Relaxed structures: Nb2O5

In Nb2O5, every O atom was replaced by S or Se. Each began in the structure of Nb2O5, and the atoms and the lattice relaxed within its symmetry.

Nb2O5 (P2/m), unstable to distortion according to a learned potential, relaxed in PBE (CP2K):
{"group": "P2/m", "cell": {"a": 3.864, "b": 3.872, "c": 6.826, "beta": 104.67}, "sites": [["Nb", "2m", 0.357, 0, 0.2103], ["O", "1g", 0.5, 0, 0.5], ["O", "2m", 0.1941, 0, 0.8698], ["O", "2n", 0.322, 0.5, 0.2025]]}

Nb2S5 (P2/m), unstable to distortion according to a learned potential, relaxed in PBEsol (Quantum ESPRESSO):
{"group": "P2/m", "cell": {"a": 4.857, "b": 4.726, "c": 7.651, "beta": 108.49}, "sites": [["Nb", "2m", 0.338, 0, 0.1776], ["S", "1g", 0.5, 0, 0.5], ["S", "2m", 0.1663, 0, 0.8316], ["S", "2n", 0.3352, 0.5, 0.1712]]}

Nb2S5 (P2/m), unstable to distortion according to a learned potential, relaxed in PBE (CP2K):
{"group": "P2/m", "cell": {"a": 4.916, "b": 4.762, "c": 7.778, "beta": 108.4}, "sites": [["Nb", "2m", 0.1604, 0, 0.8192], ["S", "1c", 0, 0, 0.5], ["S", "2m", 0.3316, 0, 0.1636], ["S", "2n", 0.1621, 0.5, 0.8238]]}

Nb2Se5 (P2/m), unstable to distortion according to a learned potential, relaxed in PBE (CP2K):
{"group": "P2/m", "cell": {"a": 5.191, "b": 5.026, "c": 8.181, "beta": 108.36}, "sites": [["Nb", "2m", 0.3488, 0, 0.1796], ["Se", "1g", 0.5, 0, 0.5], ["Se", "2m", 0.1633, 0, 0.8362], ["Se", "2n", 0.342, 0.5, 0.1739]]}
